Relaxed structures: Hf2SnPtS8

A uniaxial stress strained Hf2SnPtS8 along [100]. Positive strain is tensile. Indices refer to the conventional cell of the ordered crystal (P2/m). On the hexagonal axes of the simpler crystal in which Sn and Pt aren't told apart, [100] is of the type <10-10>. The atoms and the rest of the lattice relaxed, so that the only stress is the imposed one.

Hf2SnPtS8 (P2/m), -0.8% uniaxial strain along [100], relaxed in PBE+D3(BJ) (VASP):
{"group": "P2/m", "cell": {"a": 6.183, "b": 3.611, "c": 11.231, "beta": 90.06}, "sites": [["Hf", "1c", 0, 0, 0.5], ["Hf", "1h", 0.5, 0.5, 0.5], ["Pt", "1e", 0.5, 0.5, 0], ["S", "2m", 0.3335, 0, 0.3712], ["S", "2m", 0.3543, 0, 0.884], ["S", "2n", 0.1656, 0.5, 0.631], ["S", "2n", 0.1873, 0.5, 0.1252], ["Sn", "1a", 0, 0, 0]]}

Hf2SnPtS8 (P2/m), -1.6% uniaxial strain along [100], relaxed in PBE+D3(BJ) (VASP):
{"group": "P2/m", "cell": {"a": 6.134, "b": 3.617, "c": 11.254, "beta": 90.29}, "sites": [["Hf", "1c", 0, 0, 0.5], ["Hf", "1h", 0.5, 0.5, 0.5], ["Pt", "1e", 0.5, 0.5, 0], ["S", "2m", 0.3334, 0, 0.371], ["S", "2m", 0.3543, 0, 0.8839], ["S", "2n", 0.1657, 0.5, 0.6311], ["S", "2n", 0.1869, 0.5, 0.1256], ["Sn", "1a", 0, 0, 0]]}

Hf2SnPtS8 (P2/m), -2.4% uniaxial strain along [100], relaxed in PBE+D3(BJ) (VASP):
{"group": "P2/m", "cell": {"a": 6.084, "b": 3.624, "c": 11.274, "beta": 90.59}, "sites": [["Hf", "1c", 0, 0, 0.5], ["Hf", "1h", 0.5, 0.5, 0.5], ["Pt", "1e", 0.5, 0.5, 0], ["S", "2m", 0.3331, 0, 0.3707], ["S", "2m", 0.3541, 0, 0.8838], ["S", "2n", 0.1661, 0.5, 0.6313], ["S", "2n", 0.1868, 0.5, 0.1259], ["Sn", "1a", 0, 0, 0]]}

Hf2SnPtS8 (P2/m), -2.4% uniaxial strain along [100], other dimensions held, relaxed in PBE+D3(BJ) (VASP):
{"group": "P2/m", "cell": {"a": 6.084, "b": 3.605, "c": 11.208, "beta": 90.15}, "sites": [["Hf", "1c", 0, 0, 0.5], ["Hf", "1h", 0.5, 0.5, 0.5], ["Pt", "1e", 0.5, 0.5, 0], ["S", "2m", 0.3356, 0, 0.6302], ["S", "2m", 0.3559, 0, 0.1171], ["S", "2n", 0.1635, 0.5, 0.3676], ["S", "2n", 0.1843, 0.5, 0.8731], ["Sn", "1a", 0, 0, 0]]}
